Relaxed structures: In2SbBi

Biaxial strain was applied to In2SbBi in the (001) plane. Positive strain is tensile. The atoms and the rest of the lattice relaxed, so that the only stress is the imposed one.

In2SbBi (P4mm), +0.75% biaxial strain in the (001) plane, relaxed in PBE+D3(BJ):
{"group": "P4mm", "cell": {"a": 4.928, "c": 14.109}, "sites": [["Bi", "1a", 0, 0, 0.865], ["Bi", "1b", 0.5, 0.5, 0.1382], ["Bi", "1b", 0.5, 0.5, 0.7968], ["In", "2c", 0, 0.5, 0.0029], ["In", "2c", 0, 0.5, 0.3365], ["In", "2c", 0, 0.5, 0.6591], ["Sb", "1a", 0, 0, 0.2079], ["Sb", "1a", 0, 0, 0.5331], ["Sb", "1b", 0.5, 0.5, 0.4621]]}

In2SbBi (P4mm), +1.5% biaxial strain in the (001) plane, relaxed in PBE+D3(BJ):
{"group": "P4mm", "cell": {"a": 4.965, "c": 13.955}, "sites": [["Bi", "1a", 0, 0, 0.864], ["Bi", "1b", 0.5, 0.5, 0.1387], ["Bi", "1b", 0.5, 0.5, 0.7978], ["In", "2c", 0, 0.5, 0.003], ["In", "2c", 0, 0.5, 0.3366], ["In", "2c", 0, 0.5, 0.6589], ["Sb", "1a", 0, 0, 0.2074], ["Sb", "1a", 0, 0, 0.5327], ["Sb", "1b", 0.5, 0.5, 0.4626]]}

In2SbBi (P4mm), +2.25% biaxial strain in the (001) plane, relaxed in PBE+D3(BJ):
{"group": "P4mm", "cell": {"a": 5.002, "c": 13.83}, "sites": [["Bi", "1a", 0, 0, 0.8633], ["Bi", "1b", 0.5, 0.5, 0.1391], ["Bi", "1b", 0.5, 0.5, 0.7984], ["In", "2c", 0, 0.5, 0.003], ["In", "2c", 0, 0.5, 0.3366], ["In", "2c", 0, 0.5, 0.6589], ["Sb", "1a", 0, 0, 0.207], ["Sb", "1a", 0, 0, 0.5326], ["Sb", "1b", 0.5, 0.5, 0.4627]]}

In2SbBi (P4mm), +2.25% biaxial strain in the (001) plane, other dimensions held, relaxed in PBE+D3(BJ):
{"group": "P4mm", "cell": {"a": 5.002, "c": 14.273}, "sites": [["Bi", "1a", 0, 0, 0.8675], ["Bi", "1b", 0.5, 0.5, 0.1354], ["Bi", "1b", 0.5, 0.5, 0.7943], ["In", "2c", 0, 0.5, 0.0027], ["In", "2c", 0, 0.5, 0.3364], ["In", "2c", 0, 0.5, 0.6593], ["Sb", "1a", 0, 0, 0.2107], ["Sb", "1a", 0, 0, 0.536], ["Sb", "1b", 0.5, 0.5, 0.4594]]}
